ZrTi2PdSi4 (Pm)

The starting structure is that of TiSi (Pnma), with 1/4 of the Ti replaced by Zr and 1/4 of the Ti replaced by Pd in one ordered arrangement.

How was it computed?
We optimised the atoms and lattice with plane-wave PBEsol in Quantum ESPRESSO, keeping the symmetry. For comparison we relaxed it with the machine-learned potential PET-OMat-S.

Computing times, on virtual CPUs of a shared server
Method | k-points | One run
PBEsol (Quantum ESPRESSO) | 8×10×6 | 2.2 min on 8 CPUs
PET-OMat-S | n/a | under 1 s on 1 CPU
One run is the wall time to compute the 8-atom cell from scratch, at fixed geometry with those k-points, plus any analysis of its bands, orbitals and charges, which differs between methods.

The density of states is a broadened average over interpolated bands, and can be 20% or more from the value at the Fermi level itself. The k-mesh alone can make changes of about 3% in the density of states, so its trend here is hardly resolved.

Where are the atoms?
data_ZrTi2PdSi4
_symmetry_space_group_name_H-M 'Pm'
_symmetry_Int_Tables_number 6
_cell_length_a 5.061
_cell_length_b 3.712
_cell_length_c 6.492
_cell_angle_alpha 90
_cell_angle_beta 92.29
_cell_angle_gamma 90
loop_
_atom_site_label
_atom_site_fract_x
_atom_site_fract_y
_atom_site_fract_z
Si1 0.8525 0.5 0.5568
Si2 0.1509 0 0.4807
Si3 0.3565 0 0.9309
Si4 0.6356 0.5 0.045
Ti1 0.6379 0 0.3215
Ti2 0.8539 0 0.8264
Zr1 0.1231 0.5 0.185
Pd1 0.3896 0.5 0.6537

What does the calculation predict?
Formation energy (eV/atom): PBEsol gives −0.679, PET-OMat-S gives −0.613
Volume per atom (Å³): PBEsol gives 15.23, PET-OMat-S gives 15.71
Bulk modulus (GPa): PET-OMat-S gives 134
Density of states at E_F (states/eV per atom): PBEsol gives 0.65

It has no band gap in PBEsol.

What is known of its stability?
At 0 K, PET-OMat-S finds no imaginary vibration in a supercell of 64 atoms.